Zr2Ti4FeAs2 (Amm2)

This crystal was modelled from Zr6FeAs2 (P-62m) by replacing 66.7% of the Zr by Hf in an ordered pattern, then replacing Hf by Ti.

Method
r2SCAN: meta-GGA DFT (our DFT code), gave the structure
HSE06: hybrid DFT (our DFT code), at the r2SCAN geometry
PBEsol: plane-wave DFT (our DFT code), relaxed for itself
SevenNet-0: machine-learned potential, relaxed for itself

Computing times, on virtual CPUs of a shared AMD EPYC server
Method | k-points | One run
r2SCAN (our DFT code) | 5×5×9 | 93 s on 1 CPU
r2SCAN (GPAW) | 5×5×9 | not given
PBEsol (our DFT code) | 5×5×9 | 60 s on 1 CPU
r2SCAN (our DFT code, second run) | 5×5×9 | 48 s on 1 CPU
HSE06 (our DFT code) | 5×5×9 | 90 s on 6 CPUs
SevenNet-0 | n/a | under 1 s on 1 CPU
PBEsol+DMFT (w2dynamics) | 10×6×6 | not given
One run is the wall time to compute the 9-atom cell from scratch, at fixed geometry with those k-points, plus any analysis of its bands, orbitals and charges, which differs between methods. DMFT's k-points and times are for primitive cells, which can have fewer atoms, and one run covers its bands and all the iterations of its loop.

The properties listed below are for a state with no moment on Fe. HSE06 tends to make a metal's bands too wide and its moments too large, so a GGA is often nearer to measurement. The density of states is a broadened average over interpolated bands, and can be 20% or more from the value at the Fermi level itself.

Structure
The crystal is orthorhombic (Amm2). Its primitive cell in POSCAR format:
Zr2Ti4FeAs2
1.0
0 0 -7.2181
6.2377 0 3.6091
0 -3.3793 0
Fe As Ti Zr
1 2 4 2
Direct
0.9756 0 0
0.3425 0.6726 0.5
0.6699 0.3274 0.5
0.4205 0 0
0.593 0.5942 0
0.9988 0.4058 0
0.7476 0 0.5
0.2516 0.2511 0.5
0.0005 0.7489 0.5

Properties
Method | Formation energy (eV/atom) | Volume per atom (Å³) | Bulk modulus (GPa) | Density of states at E_F (states/eV per atom)
r2SCAN | −0.577 | 16.91 | n/a | 0.90
HSE06 | n/a | n/a | n/a | 0.63
PBEsol | −0.633 | 16.42 | n/a | 0.96
SevenNet-0 | −0.618 | 17.16 | 122 | n/a

It has no band gap in r2SCAN. It has none in HSE06 either. Dynamical mean-field theory (PBEsol+DMFT in w2dynamics; U = 6.6 eV and J = 0.82 eV on Fe d; U = 3.7 eV and J = 0.57 eV on Ti d; a static U of 2 eV on As p) describes the paramagnet at 600 K. Such results depend on U and J, and some true Mott insulators stay metals. The paramagnet is a Fermi liquid. It has a mass enhancement of 1.2 and no large unscreened d moment.

Stability
At 0 K, SevenNet-0 finds it unstable, with imaginary vibration in a supercell of 18 atoms (down to 39i cm⁻¹).